Y4S5O (P21212)

Y4S5O was built from In2O3 (Pbcn) by replacing In by Y, then replacing 83.3% of the O by S in an ordered pattern.

How was it computed?
PBEsol: plane-wave DFT (our DFT code), gave the structure
MACE-MPA-0: machine-learned potential, relaxed for itself
LDA: plane-wave DFT (VASP), at the PBEsol geometry

Computing times, on virtual CPUs of a shared Intel Xeon (Granite Rapids) server
Method | k-points | One run
PBEsol (our DFT code) | 3×4×4 | 4.8 min on 1 CPU
LDA (VASP) | 3×4×4 | not given
MACE-MPA-0 | n/a | under 1 s on 1 CPU
One run is the wall time to compute the 20-atom cell from scratch, at fixed geometry with those k-points, plus any analysis of its bands, orbitals and charges, which differs between methods.

The formation energy's elemental references include the S8 molecule.

Where are the atoms?
The crystal is orthorhombic (P21212). Its primitive cell in extended XYZ format, in Å:
20
Lattice="9.9102 0 0 0 6.4671 0 0 0 6.7582" pbc="T T T"
S 8.555 2.489 3.958
S 6.31 0.744 0.579
S 3.6 0.744 2.8
S 1.355 2.489 6.179
S 1.6 3.894 2.657
S 3.355 5.806 6.036
S 6.555 5.806 4.101
S 8.31 3.894 0.722
S 0 0.388 1.69
S 4.955 2.846 5.069
O 0 6.216 5.069
O 4.955 3.484 1.69
Y 1.237 1.379 3.828
Y 3.718 1.854 0.449
Y 6.192 1.854 2.93
Y 8.673 1.379 6.309
Y 9.006 5.015 3.383
Y 5.859 4.685 0.004
Y 4.051 4.685 3.375
Y 0.904 5.015 6.754

What is known of its stability?
At 0 K, PBEsol finds no imaginary vibration at the zone centre. Its PBEsol energy of mixing from Y2O3 and Y2S3 in the Pbcn structure is +39 meV/atom.

What does the calculation predict?
Method | Band gap (eV) | Formation energy (eV/atom) | Volume per atom (Å³) | Bulk modulus (GPa)
PBEsol | 2.19 | −2.319 | 21.66 | 74
MACE-MPA-0 | n/a | −2.281 | 22.56 | 71
LDA | 2.12 | n/a | n/a | n/a

In PBEsol the gap is direct; the valence edge is mainly S p; the conduction edge is mainly Y d.